Relaxed structures: Ga4Al3P3Sb4

Biaxial strain was applied to Ga4Al3P3Sb4 in the (0001) plane. Positive strain is tensile. Indices refer to the conventional cell of the ordered crystal (R3m). The atoms and the rest of the lattice relaxed, so that the only stress is the imposed one.

Ga4Al3P3Sb4 (R3m), relaxed in PBEsol (VASP):
{"group": "R3m", "cell": {"a": 4.136, "c": 71.047}, "sites": [["Al", "3a", 0, 0, 0.1468], ["Al", "3a", 0, 0, 0.5742], ["Al", "3a", 0, 0, 0.7104], ["Ga", "3a", 0, 0, 0.0012], ["Ga", "3a", 0, 0, 0.2834], ["Ga", "3a", 0, 0, 0.4287], ["Ga", "3a", 0, 0, 0.856], ["P", "3a", 0, 0, 0.0345], ["P", "3a", 0, 0, 0.1799], ["P", "3a", 0, 0, 0.6075], ["Sb", "3a", 0, 0, 0.3207], ["Sb", "3a", 0, 0, 0.4655], ["Sb", "3a", 0, 0, 0.748], ["Sb", "3a", 0, 0, 0.8932]]}

Ga4Al3P3Sb4 (R3m), -1.6% biaxial strain in the (0001) plane, relaxed in r2SCAN (VASP):
{"group": "R3m", "cell": {"a": 4.081, "c": 71.751}, "sites": [["Al", "3a", 0, 0, 0.1467], ["Al", "3a", 0, 0, 0.5743], ["Al", "3a", 0, 0, 0.7107], ["Ga", "3a", 0, 0, 0.0014], ["Ga", "3a", 0, 0, 0.2837], ["Ga", "3a", 0, 0, 0.4288], ["Ga", "3a", 0, 0, 0.8562], ["P", "3a", 0, 0, 0.0345], ["P", "3a", 0, 0, 0.1796], ["P", "3a", 0, 0, 0.6072], ["Sb", "3a", 0, 0, 0.3207], ["Sb", "3a", 0, 0, 0.4653], ["Sb", "3a", 0, 0, 0.7479], ["Sb", "3a", 0, 0, 0.893]]}

Ga4Al3P3Sb4 (R3m), -1.6% biaxial strain in the (0001) plane, relaxed in PBEsol (VASP):
{"group": "R3m", "cell": {"a": 4.07, "c": 71.637}, "sites": [["Al", "3a", 0, 0, 0.147], ["Al", "3a", 0, 0, 0.5744], ["Al", "3a", 0, 0, 0.7105], ["Ga", "3a", 0, 0, 0.0014], ["Ga", "3a", 0, 0, 0.2836], ["Ga", "3a", 0, 0, 0.4289], ["Ga", "3a", 0, 0, 0.8561], ["P", "3a", 0, 0, 0.0344], ["P", "3a", 0, 0, 0.1799], ["P", "3a", 0, 0, 0.6074], ["Sb", "3a", 0, 0, 0.3205], ["Sb", "3a", 0, 0, 0.4653], ["Sb", "3a", 0, 0, 0.7478], ["Sb", "3a", 0, 0, 0.8929]]}

Ga4Al3P3Sb4 (R3m), -0.8% biaxial strain in the (0001) plane, relaxed in r2SCAN (VASP):
{"group": "R3m", "cell": {"a": 4.114, "c": 71.482}, "sites": [["Al", "3a", 0, 0, 0.1466], ["Al", "3a", 0, 0, 0.5742], ["Al", "3a", 0, 0, 0.7106], ["Ga", "3a", 0, 0, 0.0014], ["Ga", "3a", 0, 0, 0.2837], ["Ga", "3a", 0, 0, 0.4287], ["Ga", "3a", 0, 0, 0.8561], ["P", "3a", 0, 0, 0.0345], ["P", "3a", 0, 0, 0.1796], ["P", "3a", 0, 0, 0.6072], ["Sb", "3a", 0, 0, 0.3208], ["Sb", "3a", 0, 0, 0.4654], ["Sb", "3a", 0, 0, 0.748], ["Sb", "3a", 0, 0, 0.8931]]}

Ga4Al3P3Sb4 (R3m), -0.8% biaxial strain in the (0001) plane, relaxed in PBEsol (VASP):
{"group": "R3m", "cell": {"a": 4.103, "c": 71.339}, "sites": [["Al", "3a", 0, 0, 0.1469], ["Al", "3a", 0, 0, 0.5743], ["Al", "3a", 0, 0, 0.7104], ["Ga", "3a", 0, 0, 0.0013], ["Ga", "3a", 0, 0, 0.2835], ["Ga", "3a", 0, 0, 0.4288], ["Ga", "3a", 0, 0, 0.8561], ["P", "3a", 0, 0, 0.0345], ["P", "3a", 0, 0, 0.1799], ["P", "3a", 0, 0, 0.6075], ["Sb", "3a", 0, 0, 0.3206], ["Sb", "3a", 0, 0, 0.4654], ["Sb", "3a", 0, 0, 0.7479], ["Sb", "3a", 0, 0, 0.8931]]}

Ga4Al3P3Sb4 (R3m), +0.8% biaxial strain in the (0001) plane, relaxed in r2SCAN (VASP):
{"group": "R3m", "cell": {"a": 4.181, "c": 70.955}, "sites": [["Al", "3a", 0, 0, 0.1464], ["Al", "3a", 0, 0, 0.574], ["Al", "3a", 0, 0, 0.7105], ["Ga", "3a", 0, 0, 0.0011], ["Ga", "3a", 0, 0, 0.2835], ["Ga", "3a", 0, 0, 0.4286], ["Ga", "3a", 0, 0, 0.8561], ["P", "3a", 0, 0, 0.0346], ["P", "3a", 0, 0, 0.1797], ["P", "3a", 0, 0, 0.6073], ["Sb", "3a", 0, 0, 0.3209], ["Sb", "3a", 0, 0, 0.4657], ["Sb", "3a", 0, 0, 0.7482], ["Sb", "3a", 0, 0, 0.8934]]}

Ga4Al3P3Sb4 (R3m), +0.8% biaxial strain in the (0001) plane, relaxed in PBEsol (VASP):
{"group": "R3m", "cell": {"a": 4.169, "c": 70.763}, "sites": [["Al", "3a", 0, 0, 0.2896], ["Al", "3a", 0, 0, 0.4259], ["Al", "3a", 0, 0, 0.8533], ["Ga", "3a", 0, 0, 0.1441], ["Ga", "3a", 0, 0, 0.5714], ["Ga", "3a", 0, 0, 0.7167], ["Ga", "3a", 0, 0, 0.9989], ["P", "3a", 0, 0, 0.3925], ["P", "3a", 0, 0, 0.82], ["P", "3a", 0, 0, 0.9654], ["Sb", "3a", 0, 0, 0.1067], ["Sb", "3a", 0, 0, 0.2519], ["Sb", "3a", 0, 0, 0.5344], ["Sb", "3a", 0, 0, 0.6792]]}

Ga4Al3P3Sb4 (R3m), +1.6% biaxial strain in the (0001) plane, relaxed in r2SCAN (VASP):
{"group": "R3m", "cell": {"a": 4.214, "c": 70.7}, "sites": [["Al", "3a", 0, 0, 0.1463], ["Al", "3a", 0, 0, 0.5739], ["Al", "3a", 0, 0, 0.7105], ["Ga", "3a", 0, 0, 0.001], ["Ga", "3a", 0, 0, 0.2835], ["Ga", "3a", 0, 0, 0.4285], ["Ga", "3a", 0, 0, 0.856], ["P", "3a", 0, 0, 0.0347], ["P", "3a", 0, 0, 0.1797], ["P", "3a", 0, 0, 0.6073], ["Sb", "3a", 0, 0, 0.321], ["Sb", "3a", 0, 0, 0.4658], ["Sb", "3a", 0, 0, 0.7483], ["Sb", "3a", 0, 0, 0.8935]]}

Ga4Al3P3Sb4 (R3m), +1.6% biaxial strain in the (0001) plane, relaxed in PBEsol (VASP):
{"group": "R3m", "cell": {"a": 4.202, "c": 70.487}, "sites": [["Al", "3a", 0, 0, 0.1465], ["Al", "3a", 0, 0, 0.574], ["Al", "3a", 0, 0, 0.7103], ["Ga", "3a", 0, 0, 0.001], ["Ga", "3a", 0, 0, 0.2833], ["Ga", "3a", 0, 0, 0.4285], ["Ga", "3a", 0, 0, 0.8559], ["P", "3a", 0, 0, 0.0347], ["P", "3a", 0, 0, 0.18], ["P", "3a", 0, 0, 0.6075], ["Sb", "3a", 0, 0, 0.3209], ["Sb", "3a", 0, 0, 0.4657], ["Sb", "3a", 0, 0, 0.7483], ["Sb", "3a", 0, 0, 0.8934]]}

Ga4Al3P3Sb4 (R3m), +1.6% biaxial strain in the (0001) plane, other dimensions held, relaxed in r2SCAN (VASP):
{"group": "R3m", "cell": {"a": 4.214, "c": 71.219}, "sites": [["Al", "3a", 0, 0, 0.1464], ["Al", "3a", 0, 0, 0.5739], ["Al", "3a", 0, 0, 0.7106], ["Ga", "3a", 0, 0, 0.0011], ["Ga", "3a", 0, 0, 0.2835], ["Ga", "3a", 0, 0, 0.4285], ["Ga", "3a", 0, 0, 0.8561], ["P", "3a", 0, 0, 0.0346], ["P", "3a", 0, 0, 0.1796], ["P", "3a", 0, 0, 0.6072], ["Sb", "3a", 0, 0, 0.321], ["Sb", "3a", 0, 0, 0.4657], ["Sb", "3a", 0, 0, 0.7483], ["Sb", "3a", 0, 0, 0.8934]]}

Ga4Al3P3Sb4 (R3m), +1.6% biaxial strain in the (0001) plane, other dimensions held, relaxed in PBEsol (VASP):
{"group": "R3m", "cell": {"a": 4.202, "c": 71.048}, "sites": [["Al", "3a", 0, 0, 0.1466], ["Al", "3a", 0, 0, 0.574], ["Al", "3a", 0, 0, 0.7104], ["Ga", "3a", 0, 0, 0.001], ["Ga", "3a", 0, 0, 0.2833], ["Ga", "3a", 0, 0, 0.4286], ["Ga", "3a", 0, 0, 0.856], ["P", "3a", 0, 0, 0.0346], ["P", "3a", 0, 0, 0.1799], ["P", "3a", 0, 0, 0.6075], ["Sb", "3a", 0, 0, 0.3209], ["Sb", "3a", 0, 0, 0.4657], ["Sb", "3a", 0, 0, 0.7482], ["Sb", "3a", 0, 0, 0.8934]]}
